Crystal record: LiHNb2O6 (R3)

The starting structure is that of LiNbO3 (R3c), with half of the Li replaced by H in one ordered arrangement.

How was it computed?
We optimised the atoms and lattice with plane-wave PBE, keeping the symmetry. We then ran the hybrid HSE03 on the result. For comparison we relaxed it with the machine-learned potential PET-OMAD-S.

Computing times, on virtual CPUs of a shared Intel Xeon (Granite Rapids) server
Method | k-points | One run
PBE | 6×6×6 | 47 s on 1 CPU
r2SCAN | 6×6×6 | 1.9 min on 1 CPU
HSE03 | 4×4×4 | 2.5 min on 1 CPU
PET-OMAD-S | n/a | under 1 s on 1 CPU
One run is the wall time to compute the 10-atom cell from scratch, at fixed geometry with those k-points, plus any analysis of its bands, orbitals and charges, which differs between methods.

A machine-learned potential finds that this structure, once disturbed, distorts and gains at least 175 meV per atom. The HSE03 k-mesh misses a band edge, which was reached by a step of 0.13 eV along the PBE bands. In PBE, the valence edge lies off the points of symmetry and was only roughly located, which at times puts the hole mass 10% or more off.

Where are the atoms?
data_LiHNb2O6
_symmetry_space_group_name_H-M 'R3'
_symmetry_Int_Tables_number 146
_cell_length_a 4.9
_cell_length_b 4.9
_cell_length_c 14.396
_cell_angle_alpha 90
_cell_angle_beta 90
_cell_angle_gamma 120
loop_
_atom_site_label
_atom_site_fract_x
_atom_site_fract_y
_atom_site_fract_z
H1 0 0 0.7338
Li1 0 0 0.2899
O1 0.3534 0.0138 0.0661
O2 0.6429 0.0054 0.2379
Nb1 0 0 0.0033
Nb2 0 0 0.5045

What is known of its stability?
At 0 K, PBE finds it unstable, with imaginary vibration at the zone centre (down to 1462i cm⁻¹).

What does the calculation predict?
Property | Method and value
Band gap (eV) | PBE gives 3.08, HSE03 gives 4.23
Formation energy (eV/atom) | PBE gives −2.161
Volume per atom (Å³) | PBE gives 9.98, PET-OMAD-S gives 9.58
Harmonic-mean hole mass (m_e) | PBE gives 1.82
Highest TO phonon at Γ (cm⁻¹) | PBE gives 1228, PET-OMAD-S gives 1234

In PBE the gap is indirect; the valence edge is mainly O p; the conduction edge is mainly Nb d.